Computed properties of Fe4CoNi5 (P4/mmm)

Fe4CoNi5 was modelled from Fe4CoPt5 (P4/mmm; itself made from FePt by substitution) by replacing Pt by Ni.

PBEsol: plane-wave DFT, gave the structure
PET-OMat-S: machine-learned potential, relaxed for itself

Computing times, on virtual CPUs of a shared Intel Xeon (Granite Rapids) server
Method | k-points | One run
PBEsol | 11×11×2 | 2.8 min on 2 CPUs
PET-OMat-S | n/a | under 1 s on 1 CPU
One run is the wall time to compute the 10-atom cell from scratch, at fixed geometry with those k-points, plus any analysis of its bands, orbitals and charges, which differs between methods.

The density of states is a broadened average over interpolated bands, and can be 20% or more from the value at the Fermi level itself. Bulk Fe4CoNi5 was computed with parallel spins. At its relaxed geometry under PBEsol, the lower of two antiparallel starts ends within 15 meV per magnetic atom, so the true order is left open.

The crystal is tetragonal (P4/mmm). Its primitive cell in extended XYZ format, in Å:
10
Lattice="2.4507 0 0 0 0 -2.4507 0 17.7572 0" pbc="T T T"
Fe 0 14.213 0
Fe 0 3.544 0
Fe 0 7.098 0
Fe 0 10.659 0
Co 0 0 0
Ni 1.225 16.011 -1.225
Ni 1.225 1.746 -1.225
Ni 1.225 5.317 -1.225
Ni 1.225 8.879 -1.225
Ni 1.225 12.44 -1.225

Formation energy (eV/atom): PBEsol gives −0.044, PET-OMat-S gives −0.048
Spin moment per atom (μB): PBEsol gives 1.47
Volume per atom (Å³): PBEsol gives 10.66, PET-OMat-S gives 11.12
Bulk modulus (GPa): PET-OMat-S gives 174
Density of states at E_F (states/eV per atom): PBEsol gives 0.72

It has no band gap in PBEsol, and the states at the Fermi level are mainly Fe d and Ni d.

At 0 K, PET-OMat-S finds no imaginary vibration at the zone centre.